Ca2PdIrIn (Pnma)

This crystal was modelled from Ca2Ir2In (Immm) by making a 2 + 2 superlattice of Ir and Pd (001) planes (on the ordered crystal's own axes), then rearranging the Pd and Ir atoms into a pattern of space group Pnma.

We optimised the atoms and lattice with plane-wave r2SCAN in VASP, keeping the symmetry. For comparison we relaxed it with PBEsol (GPAW) and the machine-learned potential PET-OMat-S.

Computing times, on virtual CPUs of a shared Intel Xeon server
Method | k-points | One run
r2SCAN (VASP) | 7×5×2 | not given
r2SCAN (GPAW) | 7×5×2 | 16 min on 8 CPUs
PBEsol (GPAW) | 7×5×2 | 6.9 min on 8 CPUs
PET-OMat-S | n/a | under 1 s on 1 CPU
One run is the wall time to compute the 20-atom cell from scratch, at fixed geometry with those k-points, plus any analysis of its bands, orbitals and charges, which differs between methods.

The density of states is a broadened average over interpolated bands, and can be 20% or more from the value at the Fermi level itself. The k-mesh alone can make changes of about 3% in the density of states, so its trend here is hardly resolved.

The crystal is orthorhombic (Pnma). Its primitive cell in POSCAR format:
Ca2PdIrIn
1.0
0 -4.3582 0
-5.8996 0 0
0 0 -17.4584
Ca In Pd Ir
8 4 4 4
Direct
0 0.9875 0.8474
0 0.0125 0.3474
0.5 0.507 0.0974
0.5 0.493 0.5974
0.5 0.5125 0.8968
0.5 0.4875 0.3968
0 0.007 0.1468
0 0.993 0.6468
0.5 0.9962 0.9969
0.5 0.0038 0.4969
0 0.4962 0.2473
0 0.5038 0.7473
0 0.2781 0.9963
0.5 0.7781 0.2479
0 0.7219 0.4963
0.5 0.2219 0.7479
0 0.2683 0.4981
0.5 0.7683 0.7461
0 0.7317 0.9981
0.5 0.2317 0.2461

Formation energy (eV/atom): r2SCAN gives −0.641, PBEsol gives −0.541, PET-OMat-S gives −0.583
Volume per atom (Å³): r2SCAN gives 22.44, PBEsol gives 21.83, PET-OMat-S gives 22.87
Bulk modulus (GPa): PET-OMat-S gives 69
Density of states within 0.4 eV of E_F (states/eV per atom): r2SCAN gives 0.43, PBEsol gives 0.46

It has no band gap in r2SCAN.

At 0 K, PET-OMat-S finds no imaginary vibration in a supercell of 80 atoms. In r2SCAN another ordering, of space group Pmmm, lies 22 meV/atom lower.